Relaxed structures: Nb3WSi2C6

In Nb3WSi2C6, one Si atom in 6 (site 1 of 2) was replaced by Al, Ga or Sn. All runs used one cell of 36 atoms, in which the atoms and the lattice relaxed.

Nb3WSi2C6 (P3m1), relaxed in r2SCAN+SOC:
{"group": "P3m1", "cell": {"a": 3.235, "c": 16.825}, "sites": [["C", "1a", 0, 0, 0.2166], ["C", "1a", 0, 0, 0.5368], ["C", "1b", "1/3", "2/3", 0.0392], ["C", "1b", "1/3", "2/3", 0.7123], ["C", "1c", "2/3", "1/3", 0.3911], ["C", "1c", "2/3", "1/3", 0.8602], ["Nb", "1a", 0, 0, 0.3379], ["Nb", "1b", "1/3", "2/3", 0.1647], ["Nb", "1c", "2/3", "1/3", 0.9921], ["Si", "1b", "1/3", "2/3", 0.8296], ["Si", "1c", "2/3", "1/3", 0.5034], ["W", "1a", 0, 0, 0.6623]]}

Nb3WSi2C6 (P3m1), relaxed in HSE06:
{"group": "P3m1", "cell": {"a": 3.223, "c": 16.756}, "sites": [["C", "1a", 0, 0, 0.2162], ["C", "1a", 0, 0, 0.5365], ["C", "1b", "1/3", "2/3", 0.0392], ["C", "1b", "1/3", "2/3", 0.7122], ["C", "1c", "2/3", "1/3", 0.3901], ["C", "1c", "2/3", "1/3", 0.8611], ["Nb", "1a", 0, 0, 0.3372], ["Nb", "1b", "1/3", "2/3", 0.1645], ["Nb", "1c", "2/3", "1/3", 0.9931], ["Si", "1b", "1/3", "2/3", 0.8308], ["Si", "1c", "2/3", "1/3", 0.5031], ["W", "1a", 0, 0, 0.6623]]}

Nb3WSi2C6 (P3m1), relaxed in HSEsol:
{"group": "P3m1", "cell": {"a": 3.208, "c": 16.681}, "sites": [["C", "1a", 0, 0, 0.2162], ["C", "1a", 0, 0, 0.5366], ["C", "1b", "1/3", "2/3", 0.0392], ["C", "1b", "1/3", "2/3", 0.7122], ["C", "1c", "2/3", "1/3", 0.3901], ["C", "1c", "2/3", "1/3", 0.8611], ["Nb", "1a", 0, 0, 0.3371], ["Nb", "1b", "1/3", "2/3", 0.1644], ["Nb", "1c", "2/3", "1/3", 0.9929], ["Si", "1b", "1/3", "2/3", 0.831], ["Si", "1c", "2/3", "1/3", 0.5032], ["W", "1a", 0, 0, 0.6622]]}

Al substituting for Si (site 1 of 2) in Nb3WSi2C6 (P3m1), 1 in 6, relaxed in r2SCAN:
{"group": "P31m", "cell": {"a": 5.64, "c": 16.723}, "sites": [["Al", "1a", 0, 0, 0.1672], ["C", "1a", 0, 0, 0.2956], ["C", "1a", 0, 0, 0.965], ["C", "2b", "1/3", "2/3", 0.2863], ["C", "2b", "1/3", "2/3", 0.9606], ["C", "3c", 0, 0.3325, 0.6095], ["C", "3c", 0, 0.3532, 0.1365], ["C", "3c", 0, 0.6666, 0.4633], ["C", "3c", 0, 0.6701, 0.7844], ["Nb", "1a", 0, 0, 0.8379], ["Nb", "2b", "1/3", "2/3", 0.8343], ["Nb", "3c", 0, 0.3371, 0.0091], ["Nb", "3c", 0, 0.6653, 0.6622], ["Si", "2b", "1/3", "2/3", 0.1679], ["Si", "3c", 0, 0.3336, 0.4968], ["W", "3c", 0, 0.6624, 0.3373]]}

Al substituting for Si (site 1 of 2) in Nb3WSi2C6 (P3m1), 1 in 6, relaxed in PBEsol:
{"group": "P31m", "cell": {"a": 5.607, "c": 16.683}, "sites": [["Al", "1a", 0, 0, 0.1666], ["C", "1a", 0, 0, 0.2958], ["C", "1a", 0, 0, 0.965], ["C", "2b", "1/3", "2/3", 0.2858], ["C", "2b", "1/3", "2/3", 0.9599], ["C", "3c", 0, 0.3325, 0.6098], ["C", "3c", 0, 0.3532, 0.1361], ["C", "3c", 0, 0.6667, 0.4631], ["C", "3c", 0, 0.6709, 0.7848], ["Nb", "1a", 0, 0, 0.8388], ["Nb", "2b", "1/3", "2/3", 0.8345], ["Nb", "3c", 0, 0.3375, 0.0094], ["Nb", "3c", 0, 0.6653, 0.6627], ["Si", "2b", "1/3", "2/3", 0.1675], ["Si", "3c", 0, 0.3336, 0.4966], ["W", "3c", 0, 0.6615, 0.3374]]}

Al substituting for Si (site 1 of 2) in Nb3WSi2C6 (P3m1), 1 in 6, relaxed in r2SCAN+SOC:
{"group": "P31m", "cell": {"a": 5.641, "c": 16.719}, "sites": [["Al", "1a", 0, 0, 0.1673], ["C", "1a", 0, 0, 0.2954], ["C", "1a", 0, 0, 0.9649], ["C", "2b", "1/3", "2/3", 0.2864], ["C", "2b", "1/3", "2/3", 0.9607], ["C", "3c", 0, 0.3327, 0.6096], ["C", "3c", 0, 0.3532, 0.1366], ["C", "3c", 0, 0.6665, 0.4633], ["C", "3c", 0, 0.6699, 0.7845], ["Nb", "1a", 0, 0, 0.8378], ["Nb", "2b", "1/3", "2/3", 0.8344], ["Nb", "3c", 0, 0.337, 0.0091], ["Nb", "3c", 0, 0.6655, 0.6622], ["Si", "2b", "1/3", "2/3", 0.1679], ["Si", "3c", 0, 0.3335, 0.4967], ["W", "3c", 0, 0.6627, 0.3372]]}

Al substituting for Si (site 1 of 2) in Nb3WSi2C6 (P3m1), 1 in 6, relaxed in HSE06:
{"group": "P31m", "cell": {"a": 5.62, "c": 16.654}, "sites": [["Al", "1a", 0, 0, 0.8343], ["C", "1a", 0, 0, 0.0352], ["C", "1a", 0, 0, 0.7038], ["C", "2b", "1/3", "2/3", 0.0392], ["C", "2b", "1/3", "2/3", 0.7138], ["C", "3c", 0, 0.3301, 0.2152], ["C", "3c", 0, 0.3334, 0.5364], ["C", "3c", 0, 0.6468, 0.8644], ["C", "3c", 0, 0.6673, 0.3895], ["Nb", "1a", 0, 0, 0.162], ["Nb", "2b", "1/3", "2/3", 0.1655], ["Nb", "3c", 0, 0.3346, 0.3371], ["Nb", "3c", 0, 0.6631, 0.9918], ["Si", "2b", "1/3", "2/3", 0.8332], ["Si", "3c", 0, 0.6664, 0.5029], ["W", "3c", 0, 0.338, 0.6627]]}

Al substituting for Si (site 1 of 2) in Nb3WSi2C6 (P3m1), 1 in 6, relaxed in HSEsol:
{"group": "P31m", "cell": {"a": 5.593, "c": 16.581}, "sites": [["Al", "1a", 0, 0, 0.8343], ["C", "1a", 0, 0, 0.0352], ["C", "1a", 0, 0, 0.7038], ["C", "2b", "1/3", "2/3", 0.0393], ["C", "2b", "1/3", "2/3", 0.7139], ["C", "3c", 0, 0.3299, 0.2152], ["C", "3c", 0, 0.3333, 0.5364], ["C", "3c", 0, 0.6469, 0.8645], ["C", "3c", 0, 0.6673, 0.3895], ["Nb", "1a", 0, 0, 0.1619], ["Nb", "2b", "1/3", "2/3", 0.1655], ["Nb", "3c", 0, 0.3345, 0.3371], ["Nb", "3c", 0, 0.663, 0.9917], ["Si", "2b", "1/3", "2/3", 0.8332], ["Si", "3c", 0, 0.6664, 0.503], ["W", "3c", 0, 0.3381, 0.6626]]}

Ga substituting for Si (site 1 of 2) in Nb3WSi2C6 (P3m1), 1 in 6, relaxed in r2SCAN:
{"group": "P31m", "cell": {"a": 5.642, "c": 16.749}, "sites": [["C", "1a", 0, 0, 0.2979], ["C", "1a", 0, 0, 0.9643], ["C", "2b", "1/3", "2/3", 0.2864], ["C", "2b", "1/3", "2/3", 0.9601], ["C", "3c", 0, 0.3324, 0.6098], ["C", "3c", 0, 0.3576, 0.1361], ["C", "3c", 0, 0.6664, 0.4637], ["C", "3c", 0, 0.6699, 0.7843], ["Ga", "1a", 0, 0, 0.164], ["Nb", "1a", 0, 0, 0.8374], ["Nb", "2b", "1/3", "2/3", 0.8341], ["Nb", "3c", 0, 0.3369, 0.0084], ["Nb", "3c", 0, 0.6652, 0.6623], ["Si", "2b", "1/3", "2/3", 0.1687], ["Si", "3c", 0, 0.3335, 0.4972], ["W", "3c", 0, 0.6622, 0.3378]]}

Ga substituting for Si (site 1 of 2) in Nb3WSi2C6 (P3m1), 1 in 6, relaxed in PBEsol:
{"group": "P31m", "cell": {"a": 5.608, "c": 16.71}, "sites": [["C", "1a", 0, 0, 0.0359], ["C", "1a", 0, 0, 0.7024], ["C", "2b", "1/3", "2/3", 0.0404], ["C", "2b", "1/3", "2/3", 0.7141], ["C", "3c", 0, 0.3296, 0.2153], ["C", "3c", 0, 0.3334, 0.5365], ["C", "3c", 0, 0.6434, 0.8642], ["C", "3c", 0, 0.6676, 0.3899], ["Ga", "1a", 0, 0, 0.8366], ["Nb", "1a", 0, 0, 0.1618], ["Nb", "2b", "1/3", "2/3", 0.1656], ["Nb", "3c", 0, 0.3347, 0.3372], ["Nb", "3c", 0, 0.663, 0.9912], ["Si", "2b", "1/3", "2/3", 0.8318], ["Si", "3c", 0, 0.6665, 0.503], ["W", "3c", 0, 0.3386, 0.662]]}

Ga substituting for Si (site 1 of 2) in Nb3WSi2C6 (P3m1), 1 in 6, relaxed in r2SCAN+SOC:
{"group": "P31m", "cell": {"a": 5.643, "c": 16.743}, "sites": [["C", "1a", 0, 0, 0.2977], ["C", "1a", 0, 0, 0.9642], ["C", "2b", "1/3", "2/3", 0.2865], ["C", "2b", "1/3", "2/3", 0.9603], ["C", "3c", 0, 0.3325, 0.6098], ["C", "3c", 0, 0.3576, 0.1362], ["C", "3c", 0, 0.6664, 0.4637], ["C", "3c", 0, 0.6697, 0.7843], ["Ga", "1a", 0, 0, 0.1642], ["Nb", "1a", 0, 0, 0.8373], ["Nb", "2b", "1/3", "2/3", 0.8342], ["Nb", "3c", 0, 0.3368, 0.0085], ["Nb", "3c", 0, 0.6654, 0.6623], ["Si", "2b", "1/3", "2/3", 0.1687], ["Si", "3c", 0, 0.3335, 0.4971], ["W", "3c", 0, 0.6624, 0.3377]]}

Ga substituting for Si (site 1 of 2) in Nb3WSi2C6 (P3m1), 1 in 6, relaxed in HSE06:
{"group": "P31m", "cell": {"a": 5.622, "c": 16.68}, "sites": [["C", "1a", 0, 0, 0.2988], ["C", "1a", 0, 0, 0.9646], ["C", "2b", "1/3", "2/3", 0.2863], ["C", "2b", "1/3", "2/3", 0.96], ["C", "3c", 0, 0.332, 0.6109], ["C", "3c", 0, 0.3576, 0.1351], ["C", "3c", 0, 0.6664, 0.4641], ["C", "3c", 0, 0.6704, 0.7847], ["Ga", "1a", 0, 0, 0.1622], ["Nb", "1a", 0, 0, 0.8379], ["Nb", "2b", "1/3", "2/3", 0.8341], ["Nb", "3c", 0, 0.3373, 0.0074], ["Nb", "3c", 0, 0.6644, 0.663], ["Si", "2b", "1/3", "2/3", 0.1675], ["Si", "3c", 0, 0.3335, 0.4975], ["W", "3c", 0, 0.6618, 0.338]]}

Ga substituting for Si (site 1 of 2) in Nb3WSi2C6 (P3m1), 1 in 6, relaxed in HSEsol:
{"group": "P31m", "cell": {"a": 5.594, "c": 16.608}, "sites": [["C", "1a", 0, 0, 0.0358], ["C", "1a", 0, 0, 0.7018], ["C", "2b", "1/3", "2/3", 0.0398], ["C", "2b", "1/3", "2/3", 0.7137], ["C", "3c", 0, 0.3302, 0.2153], ["C", "3c", 0, 0.3334, 0.536], ["C", "3c", 0, 0.6435, 0.8647], ["C", "3c", 0, 0.6672, 0.3892], ["Ga", "1a", 0, 0, 0.8377], ["Nb", "1a", 0, 0, 0.1623], ["Nb", "2b", "1/3", "2/3", 0.1656], ["Nb", "3c", 0, 0.3344, 0.337], ["Nb", "3c", 0, 0.6631, 0.9923], ["Si", "2b", "1/3", "2/3", 0.8325], ["Si", "3c", 0, 0.6665, 0.5026], ["W", "3c", 0, 0.3382, 0.6621]]}

Sn substituting for Si (site 1 of 2) in Nb3WSi2C6 (P3m1), 1 in 6, relaxed in r2SCAN:
{"group": "P31m", "cell": {"a": 5.662, "c": 16.851}, "sites": [["C", "1a", 0, 0, 0.0377], ["C", "1a", 0, 0, 0.695], ["C", "2b", "1/3", "2/3", 0.0429], ["C", "2b", "1/3", "2/3", 0.7133], ["C", "3c", 0, 0.33, 0.2166], ["C", "3c", 0, 0.334, 0.5343], ["C", "3c", 0, 0.6288, 0.8656], ["C", "3c", 0, 0.6672, 0.3894], ["Nb", "1a", 0, 0, 0.1642], ["Nb", "2b", "1/3", "2/3", 0.1677], ["Nb", "3c", 0, 0.3341, 0.3377], ["Nb", "3c", 0, 0.6618, 0.9959], ["Si", "2b", "1/3", "2/3", 0.8301], ["Si", "3c", 0, 0.6663, 0.5014], ["Sn", "1a", 0, 0, 0.8319], ["W", "3c", 0, 0.343, 0.6597]]}

Sn substituting for Si (site 1 of 2) in Nb3WSi2C6 (P3m1), 1 in 6, relaxed in PBEsol:
{"group": "P31m", "cell": {"a": 5.628, "c": 16.807}, "sites": [["C", "1a", 0, 0, 0.0381], ["C", "1a", 0, 0, 0.6944], ["C", "2b", "1/3", "2/3", 0.0433], ["C", "2b", "1/3", "2/3", 0.714], ["C", "3c", 0, 0.3294, 0.2162], ["C", "3c", 0, 0.3338, 0.5345], ["C", "3c", 0, 0.6292, 0.8664], ["C", "3c", 0, 0.6673, 0.389], ["Nb", "1a", 0, 0, 0.1634], ["Nb", "2b", "1/3", "2/3", 0.1676], ["Nb", "3c", 0, 0.3341, 0.3372], ["Nb", "3c", 0, 0.6618, 0.9955], ["Si", "2b", "1/3", "2/3", 0.8305], ["Si", "3c", 0, 0.6664, 0.5016], ["Sn", "1a", 0, 0, 0.832], ["W", "3c", 0, 0.3443, 0.6595]]}

Sn substituting for Si (site 1 of 2) in Nb3WSi2C6 (P3m1), 1 in 6, relaxed in r2SCAN+SOC:
{"group": "P31m", "cell": {"a": 5.662, "c": 16.844}, "sites": [["C", "1a", 0, 0, 0.0377], ["C", "1a", 0, 0, 0.6952], ["C", "2b", "1/3", "2/3", 0.0428], ["C", "2b", "1/3", "2/3", 0.7132], ["C", "3c", 0, 0.33, 0.2166], ["C", "3c", 0, 0.3341, 0.5344], ["C", "3c", 0, 0.6289, 0.8655], ["C", "3c", 0, 0.6672, 0.3893], ["Nb", "1a", 0, 0, 0.1641], ["Nb", "2b", "1/3", "2/3", 0.1677], ["Nb", "3c", 0, 0.3342, 0.3377], ["Nb", "3c", 0, 0.6618, 0.9959], ["Si", "2b", "1/3", "2/3", 0.8301], ["Si", "3c", 0, 0.6664, 0.5014], ["Sn", "1a", 0, 0, 0.8319], ["W", "3c", 0, 0.3428, 0.6598]]}

Sn substituting for Si (site 1 of 2) in Nb3WSi2C6 (P3m1), 1 in 6, relaxed in HSE06:
{"group": "P31m", "cell": {"a": 5.636, "c": 16.789}, "sites": [["C", "1a", 0, 0, 0.0383], ["C", "1a", 0, 0, 0.6947], ["C", "2b", "1/3", "2/3", 0.0427], ["C", "2b", "1/3", "2/3", 0.7138], ["C", "3c", 0, 0.3307, 0.2163], ["C", "3c", 0, 0.3339, 0.534], ["C", "3c", 0, 0.6302, 0.8664], ["C", "3c", 0, 0.6665, 0.3884], ["Nb", "1a", 0, 0, 0.1644], ["Nb", "2b", "1/3", "2/3", 0.1673], ["Nb", "3c", 0, 0.3331, 0.3371], ["Nb", "3c", 0, 0.6622, 0.9966], ["Si", "2b", "1/3", "2/3", 0.8311], ["Si", "3c", 0, 0.6661, 0.5012], ["Sn", "1a", 0, 0, 0.8325], ["W", "3c", 0, 0.3438, 0.6596]]}
